Relaxed structures: GaAl2PAs2

One point defect at a time was put into GaAl2PAs2: P interstitial; H interstitial. The perfect cell has 24 atoms. Its lattice was held, and the atoms relaxed.

GaAl2PAs2 (Pm), relaxed in PBE (VASP):
{"group": "Pm", "cell": {"a": 6.928, "b": 4.004, "c": 9.8, "beta": 90.03}, "sites": [["Al", "1a", 0.3416, 0, 0.6734], ["Al", "1a", 0.9932, 0, 0.0021], ["Al", "1b", 0.1681, 0.5, 0.3356], ["Al", "1b", 0.8249, 0.5, 0.6673], ["As", "1a", 0.3358, 0, 0.4205], ["As", "1a", 0.999, 0, 0.7498], ["As", "1b", 0.1675, 0.5, 0.0838], ["As", "1b", 0.831, 0.5, 0.4142], ["Ga", "1a", 0.6656, 0, 0.3241], ["Ga", "1b", 0.5067, 0.5, 0.9976], ["P", "1a", 0.6658, 0, 0.0795], ["P", "1b", 0.5009, 0.5, 0.7522]]}

A neutral P interstitial in GaAl2PAs2 (Pm), 24-atom cell, spin-polarized, relaxed in PBE (VASP):
25
Lattice="-6.9279 -4.0037 0.0016 6.9279 -4.0037 -0.0016 -0.0022 4.0037 9.8001" pbc="T T T"
Ga 3.45 -5.947 0.006
Ga 3.429 -1.998 0.007
P -0.465 -0.798 1.803
As -0.016 -4.036 2.407
P -3.475 -2.04 2.394
P 3.464 -2.023 2.395
Al 4.541 -4.064 3.119
Al -2.387 -4.029 3.196
Al 1.206 -2.041 3.22
Al 1.381 -5.756 3.405
As 0.161 0.254 3.766
As -2.319 -3.989 5.65
As -2.394 -0.009 5.618
As 1.207 -2.027 5.746
As -5.678 -1.853 5.882
Al -1.157 -1.965 6.444
Al 5.765 -2.031 6.368
Ga 2.322 0.03 6.587
Ga -4.546 0.087 6.786
As -1.187 1.981 8.812
As -1.174 -1.934 8.908
P 2.327 0.025 8.988
P -4.571 0.048 9.118
Al 0.033 -3.975 9.506
Al 0.059 0.045 9.725

A neutral H interstitial in GaAl2PAs2 (Pm), 24-atom cell, spin-polarized, relaxed in PBE (VASP):
25
Lattice="-6.9279 -4.0037 0.0016 6.9279 -4.0037 -0.0016 -0.0022 4.0037 9.8001" pbc="T T T"
Al -6.858 -3.979 0.036
Al 0.002 -3.941 0.015
Ga -3.49 -2.015 0.06
Ga -3.214 -5.541 0.218
As 0.017 -3.964 2.465
P -3.457 -1.949 2.457
P 3.487 -1.934 2.532
As 0.021 0.051 2.491
Al 4.575 -3.96 3.229
Al -2.343 -3.933 3.244
Al 1.219 -1.97 3.248
Al 1.233 -5.949 3.284
As -2.313 -3.954 5.717
As 1.162 -2.022 5.706
As -2.306 0.049 5.707
As -5.747 -1.971 5.761
Al -1.149 -1.954 6.524
Al 5.78 -1.951 6.535
Ga 2.294 -0.021 6.533
Ga -4.591 0.021 6.638
P 2.149 -0.249 8.898
As -1.05 -1.967 8.977
P -4.628 0.071 9.036
As -1.161 2.063 9
H 2.975 0.923 9.318
